Relaxed structures: Ba2MgReO6

One point defect at a time was put into Ba2MgReO6: O vacancy; Ba vacancy. The perfect cell has 30 atoms. Its lattice was held, and the atoms relaxed.

Ba2MgReO6 (Fm-3m), spin-polarized, relaxed in PBE (VASP):
{"group": "Fm-3m", "cell": {"a": 8.15}, "sites": [["Ba", "8c", 0.25, 0.25, 0.25], ["Mg", "4a", 0, 0, 0], ["O", "24e", 0, 0, 0.2606], ["Re", "4b", 0, 0, 0.5]]}

A neutral O vacancy in Ba2MgReO6 (Fm-3m), 30-atom cell, spin-polarized, relaxed in PBE (VASP):
{"group": "Fmm2", "cell": {"a": 8.15, "b": 24.45, "c": 8.15}, "sites": [["Ba", "8b", 0.25, 0.25, 0.416], ["Ba", "16e", 0.2465, 0.0843, 0.9162], ["Mg", "4a", 0, 0, 0.6813], ["Mg", "8c", 0, 0.1669, 0.1679], ["O", "4a", 0, 0, 0.922], ["O", "8c", 0, 0.0792, 0.1796], ["O", "8c", 0, 0.0854, 0.6564], ["O", "8c", 0, 0.1646, 0.9059], ["O", "8c", 0, 0.1677, 0.4258], ["O", "8c", 0, 0.2463, 0.6674], ["O", "8d", 0.2429, 0, 0.1646], ["O", "16e", 0.2401, 0.1662, 0.6662], ["Re", "4a", 0, 0, 0.1645], ["Re", "8c", 0, 0.1664, 0.6645]]}

A neutral Ba vacancy in Ba2MgReO6 (Fm-3m), 30-atom cell, spin-polarized, relaxed in PBE (VASP):
{"group": "I-4m2", "cell": {"a": 5.763, "c": 24.45}, "sites": [["Ba", "2c", 0, 0.5, 0.25], ["Ba", "4f", 0, 0.5, 0.0839], ["Ba", "4f", 0, 0.5, 0.5876], ["Mg", "2b", 0, 0, 0.5], ["Mg", "4e", 0, 0, 0.1702], ["O", "4e", 0, 0, 0.0791], ["O", "4e", 0, 0, 0.2557], ["O", "4e", 0, 0, 0.413], ["O", "8g", 0.2371, 0.2371, 0], ["O", "16j", 0.2316, 0.24, 0.3352], ["Re", "2a", 0, 0, 0], ["Re", "4e", 0, 0, 0.3316]]}
